Relaxed structures: Rb4SSe

Films of Rb4SSe with (101) faces were cut to different thicknesses. Each has the bulk's composition, and bare surfaces. Indices refer to the conventional cell of the ordered crystal (P4/mmm). On the cubic axes of the simpler crystal in which S and Se aren't told apart, (101) is of the type {111}. The in-plane lattice was held at the bulk's, and all atoms relaxed.

Rb4SSe (P4/mmm), relaxed in r2SCAN+D3(BJ):
{"group": "P4/mmm", "cell": {"a": 5.543, "c": 7.857}, "sites": [["Rb", "4i", 0, 0.5, 0.2572], ["S", "1d", 0.5, 0.5, 0.5], ["Se", "1a", 0, 0, 0]]}

The (101) surface of Rb4SSe (P4/mmm), 4.5 Å film, relaxed in HSE06:
6
Lattice="9.7107 0 0 0 5.5994 0 0 0 15.3167" pbc="T T F"
Rb 0.077 0 6.502
Rb 4.791 2.8 6.519
Se 6.483 0 7.658
S 1.627 2.8 7.658
Rb 3.178 0 8.815
Rb 8.174 2.8 8.798

The (101) surface of Rb4SSe (P4/mmm), 4.5 Å film, relaxed in PBEsol:
6
Lattice="9.5735 0 0 0 5.5197 0 0 0 15.3167" pbc="T T F"
Rb 0.075 0 6.509
Rb 4.724 2.76 6.522
Se 6.391 0 7.658
S 1.604 2.76 7.658
Rb 3.133 0 8.808
Rb 8.058 2.76 8.795

The (101) surface of Rb4SSe (P4/mmm), 4.5 Å film, relaxed in r2SCAN:
6
Lattice="9.6934 0 0 0 5.5887 0 0 0 15.3167" pbc="T T F"
Rb 0.076 0 6.499
Rb 4.783 2.794 6.51
Se 6.471 0 7.658
S 1.624 2.794 7.658
Rb 3.173 0 8.817
Rb 8.159 2.794 8.807

The (101) surface of Rb4SSe (P4/mmm), 4.5 Å film, relaxed in r2SCAN+D3(BJ):
6
Lattice="9.6151 0 0 0 5.5432 0 0 0 15.3167" pbc="T T F"
Rb 0.076 0 6.481
Rb 4.744 2.772 6.487
Se 6.419 0 7.658
S 1.611 2.772 7.658
Rb 3.147 0 8.835
Rb 8.093 2.772 8.829

The (101) surface of Rb4SSe (P4/mmm), 9.0 Å film, relaxed in HSE06:
12
Lattice="9.7107 0 0 0 5.5994 0 0 0 19.8266" pbc="T T F"
Rb 0.094 0 6.512
Rb 4.776 2.8 6.476
Se 6.484 0 7.557
S 1.63 2.8 7.663
Rb 3.211 0 8.79
Rb 8.145 2.8 8.775
Rb 6.526 0 11.037
Rb 1.592 2.8 11.052
S 8.107 2.8 12.164
Se 3.254 0 12.27
Rb 9.643 0 13.315
Rb 4.961 2.8 13.351

The (101) surface of Rb4SSe (P4/mmm), 9.0 Å film, relaxed in PBEsol:
12
Lattice="9.5735 0 0 0 5.5197 0 0 0 19.8266" pbc="T T F"
Rb 4.71 2.76 6.513
Rb 0.095 0 6.552
Se 6.394 0 7.588
S 1.609 2.76 7.692
Rb 3.168 0 8.806
Rb 8.031 2.76 8.793
Rb 6.432 0 11.021
Rb 1.569 2.76 11.034
S 7.99 2.76 12.135
Se 3.206 0 12.239
Rb 9.504 0 13.274
Rb 4.89 2.76 13.313

The (101) surface of Rb4SSe (P4/mmm), 9.0 Å film, relaxed in r2SCAN:
12
Lattice="9.6934 0 0 0 5.5887 0 0 0 19.8266" pbc="T T F"
Rb 0.093 0 6.513
Rb 4.769 2.794 6.473
Se 6.472 0 7.563
S 1.628 2.794 7.663
Rb 3.205 0 8.79
Rb 8.131 2.794 8.782
Rb 6.515 0 11.036
Rb 1.588 2.794 11.045
S 8.092 2.794 12.163
Se 3.247 0 12.264
Rb 9.627 0 13.313
Rb 4.951 2.794 13.353

The (101) surface of Rb4SSe (P4/mmm), 9.0 Å film, relaxed in r2SCAN+D3(BJ):
12
Lattice="9.6151 0 0 0 5.5432 0 0 0 19.8266" pbc="T T F"
Rb 0.093 0 6.505
Rb 4.729 2.772 6.462
Se 6.42 0 7.564
S 1.614 2.772 7.665
Rb 3.179 0 8.802
Rb 8.066 2.772 8.794
Rb 6.462 0 11.025
Rb 1.576 2.772 11.033
S 8.027 2.772 12.161
Se 3.221 0 12.262
Rb 9.548 0 13.322
Rb 4.912 2.772 13.365

The (101) surface of Rb4SSe (P4/mmm), 13.5 Å film, relaxed in HSE06:
18
Lattice="9.7107 0 0 0 5.5994 0 0 0 24.3365" pbc="T T F"
Rb 4.782 2.8 6.448
Rb 0.086 0 6.47
Se 6.49 0 7.537
S 1.623 2.8 7.617
Rb 3.212 0 8.729
Rb 8.142 2.8 8.757
Rb 6.541 0 11.035
Rb 1.581 2.8 11.005
Se 3.255 0 12.168
S 8.11 2.8 12.168
Rb 9.679 0 13.302
Rb 4.928 2.8 13.332
Rb 3.298 0 15.608
Rb 8.077 2.8 15.579
S 4.887 2.8 16.72
Se 0.019 0 16.8
Rb 6.423 0 17.867
Rb 1.727 2.8 17.888

The (101) surface of Rb4SSe (P4/mmm), 13.5 Å film, relaxed in PBEsol:
18
Lattice="9.5735 0 0 0 5.5197 0 0 0 24.3365" pbc="T T F"
Rb 0.086 0 6.544
Rb 4.715 2.76 6.52
Se 6.399 0 7.601
S 1.6 2.76 7.679
Rb 3.167 0 8.777
Rb 8.028 2.76 8.809
Rb 1.559 2.76 11.02
Rb 6.449 0 11.05
Se 3.209 0 12.168
S 7.995 2.76 12.168
Rb 9.542 0 13.286
Rb 4.858 2.76 13.317
Rb 7.963 2.76 15.528
Rb 3.25 0 15.56
Se 0.018 0 16.735
S 4.817 2.76 16.657
Rb 6.331 0 17.793
Rb 1.702 2.76 17.816

The (101) surface of Rb4SSe (P4/mmm), 13.5 Å film, relaxed in r2SCAN:
18
Lattice="9.6934 0 0 0 5.5887 0 0 0 24.3365" pbc="T T F"
Rb 0.085 0 6.476
Rb 4.775 2.794 6.453
Se 6.479 0 7.547
S 1.619 2.794 7.622
Rb 3.204 0 8.732
Rb 8.129 2.794 8.769
Rb 6.53 0 11.037
Rb 1.578 2.794 11.004
Se 3.249 0 12.168
S 8.095 2.794 12.168
Rb 9.661 0 13.3
Rb 4.92 2.794 13.333
Rb 3.294 0 15.605
Rb 8.061 2.794 15.567
S 4.878 2.794 16.715
Se 0.019 0 16.79
Rb 6.412 0 17.861
Rb 1.723 2.794 17.883

The (101) surface of Rb4SSe (P4/mmm), 13.5 Å film, relaxed in r2SCAN+D3(BJ):
18
Lattice="9.6151 0 0 0 5.5432 0 0 0 24.3365" pbc="T T F"
Rb 0.085 0 6.481
Rb 4.735 2.772 6.457
Se 6.426 0 7.563
S 1.606 2.772 7.636
Rb 3.178 0 8.752
Rb 8.064 2.772 8.792
Rb 6.477 0 11.037
Rb 1.564 2.772 11.004
Se 3.223 0 12.168
S 8.03 2.772 12.168
Rb 9.583 0 13.299
Rb 4.881 2.772 13.332
Rb 7.996 2.772 15.545
Rb 3.268 0 15.585
S 4.839 2.772 16.7
Se 0.019 0 16.773
Rb 6.36 0 17.856
Rb 1.71 2.772 17.879

The (101) surface of Rb4SSe (P4/mmm), 18.0 Å film, relaxed in HSE06:
24
Lattice="9.7107 0 0 0 5.5994 0 0 0 28.8464" pbc="T T F"
Rb 0.088 0 6.444
Rb 4.781 2.8 6.418
Se 6.489 0 7.503
S 1.624 2.8 7.593
Rb 3.215 0 8.703
Rb 8.14 2.8 8.725
Rb 6.538 0 11.001
Rb 1.584 2.8 10.977
Se 3.261 0 12.145
S 8.103 2.8 12.129
Rb 9.682 0 13.246
Rb 4.924 2.8 13.313
Rb 8.068 2.8 15.534
Rb 3.31 0 15.6
Se 0.02 0 16.701
S 4.889 2.8 16.717
Rb 6.454 0 17.845
Rb 1.697 2.8 17.869
Rb 0.066 0 20.143
Rb 4.852 2.8 20.121
Se 6.503 0 21.344
S 1.657 2.8 21.254
Rb 3.193 0 22.402
Rb 8.211 2.8 22.429

The (101) surface of Rb4SSe (P4/mmm), 18.0 Å film, relaxed in PBEsol:
24
Lattice="9.5735 0 0 0 5.5197 0 0 0 28.8464" pbc="T T F"
Rb 0.087 0 6.547
Rb 4.714 2.76 6.518
Se 6.398 0 7.597
S 1.601 2.76 7.685
Rb 3.169 0 8.781
Rb 8.025 2.76 8.807
Rb 6.445 0 11.047
Rb 1.562 2.76 11.023
Se 3.215 0 12.177
S 7.989 2.76 12.16
Rb 9.544 0 13.26
Rb 4.855 2.76 13.329
Rb 7.953 2.76 15.517
Rb 3.264 0 15.586
Se 0.02 0 16.67
S 4.82 2.76 16.686
Rb 6.363 0 17.8
Rb 1.673 2.76 17.823
Rb 4.783 2.76 20.04
Rb 0.066 0 20.066
Se 6.41 0 21.25
S 1.634 2.76 21.161
Rb 3.148 0 22.3
Rb 8.095 2.76 22.328

The (101) surface of Rb4SSe (P4/mmm), 18.0 Å film, relaxed in r2SCAN:
24
Lattice="9.6934 0 0 0 5.5887 0 0 0 28.8464" pbc="T T F"
Rb 4.774 2.794 6.425
Rb 0.087 0 6.454
Se 6.478 0 7.515
S 1.621 2.794 7.601
Rb 3.207 0 8.709
Rb 8.127 2.794 8.739
Rb 6.526 0 11.007
Rb 1.581 2.794 10.981
Se 3.255 0 12.149
S 8.088 2.794 12.133
Rb 9.663 0 13.244
Rb 4.916 2.794 13.317
Rb 8.052 2.794 15.53
Rb 3.305 0 15.602
Se 0.02 0 16.697
S 4.88 2.794 16.713
Rb 6.442 0 17.84
Rb 1.695 2.794 17.865
Rb 0.068 0 20.138
Rb 4.841 2.794 20.107
S 1.655 2.794 21.245
Se 6.491 0 21.331
Rb 3.188 0 22.393
Rb 8.195 2.794 22.421

The (101) surface of Rb4SSe (P4/mmm), 18.0 Å film, relaxed in r2SCAN+D3(BJ):
24
Lattice="9.6151 0 0 0 5.5432 0 0 0 28.8464" pbc="T T F"
Rb 4.733 2.772 6.444
Rb 0.087 0 6.474
Se 6.425 0 7.547
S 1.607 2.772 7.632
Rb 3.181 0 8.746
Rb 8.061 2.772 8.776
Rb 6.474 0 11.021
Rb 1.567 2.772 10.997
S 8.023 2.772 12.147
Se 3.229 0 12.164
Rb 9.584 0 13.254
Rb 4.878 2.772 13.329
Rb 7.986 2.772 15.518
Rb 3.28 0 15.592
Se 0.02 0 16.683
S 4.841 2.772 16.699
Rb 6.39 0 17.825
Rb 1.682 2.772 17.849
Rb 0.068 0 20.101
Rb 4.802 2.772 20.07
S 1.642 2.772 21.214
Se 6.439 0 21.3
Rb 3.162 0 22.372
Rb 8.131 2.772 22.403
